Crystal record: InGa2AsPSb (Pmm2)

InGa2AsPSb was built from InGa2As2Sb (Imm2; itself made from GaAs by substitution) by making a 1 + 1 superlattice of As and P (100) planes (on the ordered crystal's own axes).

The geometry is from r2SCAN (VASP, 450 eV cutoff) under symmetry constraints. Single-point runs followed with the hybrid HSE06 (VASP). Values from PBEsol (VASP) follow a separate relaxation.

Computing times, on virtual CPUs of a shared Intel Xeon server
Method | k-points | One run
r2SCAN (VASP) | 6×5×2 | not given
PBEsol (VASP) | 6×5×2 | not given
MS2 (GPAW) | 6×5×2 | 3.4 min on 8 CPUs
HSE06 (VASP) | 4×3×1 | not given
One run is the wall time to compute the 12-atom cell from scratch, at fixed geometry with those k-points, plus any analysis of its bands, orbitals and charges, which differs between methods.

Spin-orbit coupling is left out of the properties listed below, though the crystal holds Sb. The formation energy's elemental references include orthorhombic P.

Property | r2SCAN | HSE06 | PBEsol
Band gap (eV) | 0.13 | 0.52 | 0.00
Formation energy (eV/atom) | −0.318 | n/a | −0.186
Volume per atom (Å³) | 25.52 | n/a | 25.29

The r2SCAN gap is so narrow that the bands may be crossed or inverted.

At 0 K, the machine-learned potential PET-MAD-S 1.6 finds no imaginary vibration in a supercell of 48 atoms.

The crystal is orthorhombic (Pmm2). Its primitive cell in JSON:
{"lattice_angstrom": [[0.0, 0.0, 4.1415], [5.8844, 0.0, 0.0], [0.0, 12.5667, 0.0]], "species": ["Ga", "Ga", "Ga", "Ga", "P", "P", "As", "As", "In", "In", "Sb", "Sb"], "fractional": [[0.0, 0.9961, 0.3174], [0.5, 0.4795, 0.8234], [0.0, 0.9961, 0.6826], [0.5, 0.4795, 0.1766], [0.0, 0.2605, 0.8252], [0.0, 0.2605, 0.1748], [0.5, 0.7616, 0.3203], [0.5, 0.7616, 0.6797], [0.0, 0.0309, 0.0], [0.5, 0.5317, 0.5], [0.0, 0.2219, 0.5], [0.5, 0.7201, 0.0]]}